Computed properties of SrAu2MgGe (Imm2)

This crystal was built from SrAu2AgGe (Imm2) by replacing Ag by Mg.

The DFT code relaxed the cell in r2SCAN, with the DFT code's soft PAW datasets, plane waves to 500 eV, Gaussian smearing of 0.1 eV. A copy was also relaxed with the hybrid HSE06.

Computing times, on virtual CPUs of a shared AMD EPYC server
Method | k-points | One run
r2SCAN | 8×8×8 | 1.7 min on 1 CPU
r2SCAN+SOC | 8×8×8 | 1.7 min on 2 CPUs
HSE06 | 7×7×7 | 1.7 min on 4 CPUs
One run is the wall time to compute the 5-atom cell from scratch, at fixed geometry with those k-points, plus any analysis of its bands, orbitals and charges, which differs between methods.

The plasma energy is the unscreened one, from the bands' slopes on the Fermi surface, which was sampled on a fine grid of its own, and not on the k-mesh. It is not the plasmon's energy, which is shifted by transitions between bands. Among metals that have been measured, Drude fits to optical data mostly come within 10% of such values for simple and noble metals. They are up to about 40% lower for transition metals and their compounds, and lower still for strongly correlated ones. The mean over directions is a root mean square. Spin-orbit coupling can matter with Au: in tests on metals with 5d elements, it lowered the plasma energy by 5% typically and 17% at most. The resistivity is only the part that phonons cause in a perfect, ordered crystal, by the Boltzmann equation with harmonic phonons and no thermal expansion. In tests, half of 74 compounds measured 1.1 to 2 times r2SCAN's value, or 1.2 to 2.1 times PBEsol's, in part from their defects. A quarter measured more, carbides often several times as much, and a few about a third less than was computed. Spin-orbit coupling is left out, and can matter with Au: in tests with Ta, W, Re, Ir and Pt, leaving it out put the resistivity 4 to 36% low. The mean over directions is the inverse of the mean conductivity, and is near a polycrystal's value. HSE06 tends to make a metal's bands too wide and its moments too large, so a GGA is often nearer to measurement.

The crystal is orthorhombic (Imm2). Its primitive cell in POSCAR format:
SrAu2MgGe
1.0
-4.194 0 0
0 4.4544 0
2.097 -2.2272 -5.9481
Ge Sr Mg Au
1 1 1 2
Direct
0.6188 0.6188 0.2376
0.0051 0.0051 0.0102
0.7535 0.2535 0.507
0.4031 0.4031 0.8061
0.2462 0.7462 0.4924

At 0 K, r2SCAN finds no imaginary vibration in a supercell of 135 atoms.

Method | Formation energy (eV/atom) | Volume per atom (Å³) | Resistivity from phonons at 300 K (mean over directions), in μΩ cm | Drude plasma energy (mean over directions), in eV
r2SCAN | −0.610 | 22.22 | 26.4 | 5.13
HSE06 | −0.551 | 22.55 | n/a | n/a

It has no band gap in r2SCAN. It has none in HSE06 either.